Computed properties of IrPtCu6 (P-6m2)

IrPtCu6 was derived from RhPtCu6 (P-6m2; itself made from RhCu3 by substitution) by replacing Rh by Ir.

Method
The geometry is from PBE (GPAW, 650 eV cutoff) under symmetry constraints. Values from the machine-learned potential PET-OMat-S and LDA (VASP) follow a separate relaxation.

Computing times, on virtual CPUs of a shared server
Method | k-points | One run
PBE (GPAW) | 8×8×9 | 2.1 min on 4 CPUs
LDA (VASP) | 8×8×9 | not given
r2SCAN (VASP) | 8×8×9 | not given
PET-OMat-S | n/a | under 1 s on 1 CPU
One run is the wall time to compute the 8-atom cell from scratch, at fixed geometry with those k-points, plus any analysis of its bands, orbitals and charges, which differs between methods.

The density of states is a broadened average over interpolated bands, and can be 20% or more from the value at the Fermi level itself.

Structure
{"space_group": "P-6m2 (No. 187)", "abc_angstrom": [5.273, 5.273, 4.278], "angles": [90, 90, 120], "sites": [["Cu", "3k", 0.3261, 0.163, 0.5], ["Cu", "3j", 0.1672, 0.3344, 0], ["Ir", "1d", 0.3333, 0.6667, 0.5], ["Pt", "1e", 0.6667, 0.3333, 0]]}

Properties
Property | PBE | PET-OMat-S | LDA
Formation energy (eV/atom) | 0.028 | 0.009 | n/a
Volume per atom (Å³) | 12.88 | 12.74 | 11.94
Bulk modulus (GPa) | n/a | 175 | n/a
Density of states at E_F (states/eV per atom) | 0.62 | n/a | 0.59

It has no band gap in PBE, and the states at the Fermi level are mainly Cu d and Ir d.

Stability
At 0 K, PET-OMat-S finds no imaginary vibration in a supercell of 64 atoms. In PBE it is unstable against its elements.